Relaxed structures: MgZnTe2

Films of MgZnTe2 with (110) faces were cut to different thicknesses. Each has the bulk's composition, and bare surfaces. Indices refer to the conventional cell of the ordered crystal (Pmc21). On the hexagonal axes of the simpler crystal in which Mg and Zn aren't told apart, (110) is of the type {10-10}. The in-plane lattice was held at the bulk's, and all atoms relaxed.

The (110) surface of MgZnTe2 (Pmc21), 3.9 Å film, relaxed in PBE (VASP):
8
Lattice="7.3515 0 0 0 8.9817 0 0 0 14.3591" pbc="T T F"
Te 2.707 6.785 6.176
Te 2.522 2.171 6.271
Zn 3.842 0.021 6.974
Mg 3.872 4.448 7.076
Mg 0.197 6.757 7.283
Zn 0.166 2.202 7.386
Te 6.198 0.051 8.088
Te 6.382 4.42 8.183

The (110) surface of MgZnTe2 (Pmc21), 7.8 Å film, relaxed in PBE (VASP):
16
Lattice="7.3515 0 0 0 8.9817 0 0 0 18.2359" pbc="T T F"
Te 2.694 2.147 6.273
Te 2.895 6.769 6.306
Zn 0.33 2.205 7.241
Mg 0.351 6.738 7.209
Zn 3.464 0.007 7.647
Mg 3.494 4.418 7.705
Te 6.27 0.055 7.813
Te 6.388 4.399 7.954
Te 2.712 0.047 10.282
Te 2.595 4.391 10.423
Mg 7.17 0.028 10.531
Zn 7.14 4.438 10.589
Zn 4.006 2.241 10.995
Mg 4.027 6.689 11.027
Te 6.57 6.658 11.929
Te 6.37 2.299 11.963

The (110) surface of MgZnTe2 (Pmc21), 11.6 Å film, relaxed in PBE (VASP):
24
Lattice="7.3515 0 0 0 8.9817 0 0 0 22.1127" pbc="T T F"
Te 2.749 2.136 6.3
Te 2.954 6.784 6.305
Mg 0.397 6.738 7.146
Zn 0.376 2.201 7.237
Zn 3.499 0.001 7.7
Mg 3.542 4.429 7.702
Te 6.308 0.043 7.774
Te 6.429 4.408 7.923
Te 2.756 0.024 10.324
Te 2.621 4.392 10.386
Mg 7.274 8.974 10.439
Zn 7.277 4.438 10.506
Zn 3.601 2.23 11.607
Te 6.296 2.276 11.727
Mg 3.598 6.676 11.674
Te 6.431 6.645 11.789
Te 2.753 2.261 14.189
Te 2.633 6.625 14.338
Mg 7.218 2.239 14.41
Zn 7.174 6.667 14.413
Zn 4.051 4.467 14.876
Mg 4.073 8.912 14.967
Te 6.425 4.533 15.813
Te 6.63 8.866 15.807
